Relaxed structures: In4GaTe5

Films of In4GaTe5 with (100) faces were cut to different thicknesses. Each has the bulk's composition, and bare surfaces. Indices refer to the conventional cell of the ordered crystal (C2/m). On the cubic axes of the simpler crystal in which Ga and In aren't told apart, (100) is of the type {211}. The in-plane lattice was held at the bulk's, and all atoms relaxed.

The (100) surface of In4GaTe5 (C2/m), 6.2 Å film, relaxed in PBEsol (GPAW):
10
Lattice="10.5402 0 0 0 4.2922 0 0 0 17.912" pbc="T T F"
In 0.091 0 6.328
Te 5.212 0 6.865
Te 2.052 2.146 7.441
In 6.701 2.146 8.167
Ga 3.517 0 8.956
Te 8.787 0 8.956
In 0.333 2.146 9.745
Te 4.982 2.146 10.471
Te 1.822 0 11.047
In 6.943 0 11.584

The (100) surface of In4GaTe5 (C2/m), 12.4 Å film, relaxed in PBEsol (GPAW):
20
Lattice="10.5402 0 0 0 4.2922 0 0 0 24.114" pbc="T T F"
In 0.521 0 6.371
Te 5.489 0 6.511
In 6.896 2.146 7.801
Te 2.169 2.146 7.856
Ga 3.868 0 8.771
Te 8.979 0 8.789
In 0.134 2.146 10.102
Te 5.295 2.146 10.271
In 7.161 0 11.32
Te 1.752 0 11.466
Te 8.799 2.146 12.648
In 3.39 2.146 12.794
Te 5.256 0 13.843
In 10.417 0 14.012
Te 1.572 2.146 15.325
Ga 6.683 2.146 15.343
In 3.656 0 16.313
Te 8.382 0 16.258
Te 5.062 2.146 17.603
In 10.03 2.146 17.743

The (100) surface of In4GaTe5 (C2/m), 18.6 Å film, relaxed in PBEsol (GPAW):
30
Lattice="10.5402 0 0 0 4.2922 0 0 0 30.316" pbc="T T F"
In 0.217 0 6.361
Te 5.298 0 6.558
Te 1.961 2.146 7.768
In 6.766 2.146 7.767
Ga 3.618 0 8.826
Te 8.816 0 8.897
In 0.075 2.146 10.048
Te 5.27 2.146 10.278
In 7.02 0 11.404
Te 1.777 0 11.452
In 3.546 2.146 12.719
Te 8.783 2.146 12.717
In 0.003 0 13.84
Te 5.349 0 14.006
Te 1.764 2.146 15.158
Ga 7.034 2.146 15.158
Te 8.719 0 16.31
In 3.525 0 16.476
Te 5.285 2.146 17.599
In 10.522 2.146 17.597
Te 1.751 0 18.864
In 7.048 0 18.912
Te 8.798 2.146 20.038
In 3.454 2.146 20.268
Te 5.253 0 21.419
Ga 10.451 0 21.49
Te 1.567 2.146 22.548
In 7.302 2.146 22.549
Te 8.77 0 23.758
In 3.311 0 23.955
